Relaxed structures: HfZrC2

Biaxial strain was applied to HfZrC2 in the (0001) plane. Positive strain is tensile. Indices refer to the conventional cell of the ordered crystal (R-3m). On the cubic axes of the simpler crystal in which Zr and Hf aren't told apart, (0001) is of the type {111}. The atoms and the rest of the lattice relaxed, so that the only stress is the imposed one.

HfZrC2 (R-3m), -1.2% biaxial strain in the (0001) plane, relaxed in PBEsol (VASP):
{"group": "R-3m", "cell": {"a": 3.241, "c": 16.179}, "sites": [["C", "6c", 0, 0, 0.2512], ["Hf", "3a", 0, 0, 0], ["Zr", "3b", 0, 0, 0.5]]}

HfZrC2 (R-3m), -2.4% biaxial strain in the (0001) plane, relaxed in PBEsol (VASP):
{"group": "R-3m", "cell": {"a": 3.201, "c": 16.292}, "sites": [["C", "6c", 0, 0, 0.2512], ["Hf", "3a", 0, 0, 0], ["Zr", "3b", 0, 0, 0.5]]}

HfZrC2 (R-3m), -3.6% biaxial strain in the (0001) plane, relaxed in PBEsol (VASP):
{"group": "R-3m", "cell": {"a": 3.162, "c": 16.408}, "sites": [["C", "6c", 0, 0, 0.2512], ["Hf", "3a", 0, 0, 0], ["Zr", "3b", 0, 0, 0.5]]}

HfZrC2 (R-3m), -3.6% biaxial strain in the (0001) plane, other dimensions held, relaxed in PBEsol (VASP):
{"group": "R-3m", "cell": {"a": 3.162, "c": 16.065}, "sites": [["C", "6c", 0, 0, 0.2512], ["Hf", "3a", 0, 0, 0], ["Zr", "3b", 0, 0, 0.5]]}
